Relaxed structures: Zr3Si2

Films of Zr3Si2 with (100) faces were cut to different thicknesses. Each has the bulk's composition, and bare surfaces. The in-plane lattice was held at the bulk's, and all atoms relaxed.

Zr3Si2 (P4/mbm), relaxed in PBE (GPAW):
{"group": "P4/mbm", "cell": {"a": 7.111, "c": 3.696}, "sites": [["Si", "4g", 0.1225, 0.3775, 0], ["Zr", "2a", 0, 0, 0], ["Zr", "4h", 0.1742, 0.6742, 0.5]]}

The (100) surface of Zr3Si2 (P4/mbm), 3.6 Å film, relaxed in PBE (GPAW):
5
Lattice="7.1114 0 0 0 3.6955 0 0 0 15.4776" pbc="T T F"
Zr 4.791 1.848 6.699
Si 2.755 0 6.813
Zr 0 0 7.739
Si 4.357 0 8.665
Zr 2.32 1.848 8.779

The (100) surface of Zr3Si2 (P4/mbm), 3.6 Å film, relaxed in LDA (CP2K):
5
Lattice="7.0062 0 0 0 3.6273 0 0 0 15.4776" pbc="T T F"
Zr 4.752 1.814 6.731
Si 2.728 0 6.81
Zr 0 0 7.739
Si 4.278 0 8.667
Zr 2.255 1.814 8.746

The (100) surface of Zr3Si2 (P4/mbm), 7.1 Å film, relaxed in PBE (GPAW):
10
Lattice="7.1114 0 0 0 3.6955 0 0 0 19.0333" pbc="T T F"
Zr 4.719 1.848 6.661
Si 2.731 0 6.912
Zr 7.104 0 7.696
Si 4.435 0 8.646
Zr 2.346 1.848 9.019
Zr 5.902 1.848 10.014
Si 0.879 0 10.387
Zr 3.548 0 11.337
Si 6.287 0 12.121
Zr 1.163 1.848 12.373

The (100) surface of Zr3Si2 (P4/mbm), 7.1 Å film, relaxed in LDA (CP2K):
10
Lattice="7.0062 0 0 0 3.6273 0 0 0 19.0333" pbc="T T F"
Zr 4.674 1.814 6.697
Si 2.694 0 6.941
Zr 6.995 0 7.734
Si 4.362 0 8.657
Zr 2.294 1.814 9.017
Zr 5.798 1.814 10.017
Si 0.859 0 10.376
Zr 3.492 0 11.3
Si 6.197 0 12.092
Zr 1.171 1.814 12.336

The (100) surface of Zr3Si2 (P4/mbm), 10.7 Å film, relaxed in PBE (GPAW):
15
Lattice="7.1114 0 0 0 3.6955 0 0 0 22.589" pbc="T T F"
Zr 4.767 1.848 6.65
Si 2.779 0 6.902
Zr 0.028 0 7.71
Si 4.468 0 8.634
Zr 2.327 1.848 8.975
Zr 5.901 1.848 10.053
Si 0.87 0 10.413
Zr 3.556 0 11.294
Si 6.242 0 12.176
Zr 1.211 1.848 12.536
Zr 4.785 1.848 13.614
Si 2.643 0 13.955
Zr 7.084 0 14.879
Si 4.332 0 15.687
Zr 2.344 1.848 15.939

The (100) surface of Zr3Si2 (P4/mbm), 10.7 Å film, relaxed in LDA (CP2K):
15
Lattice="7.0062 0 0 0 3.6273 0 0 0 22.589" pbc="T T F"
Zr 4.724 1.814 6.714
Si 2.745 0 6.961
Zr 0.033 0 7.772
Si 4.399 0 8.672
Zr 2.286 1.814 9.008
Zr 5.806 1.814 10.07
Si 0.856 0 10.429
Zr 3.503 0 11.294
Si 6.151 0 12.16
Zr 1.2 1.814 12.519
Zr 4.72 1.814 13.581
Si 2.607 0 13.917
Zr 6.974 0 14.817
Si 4.261 0 15.628
Zr 2.282 1.814 15.875
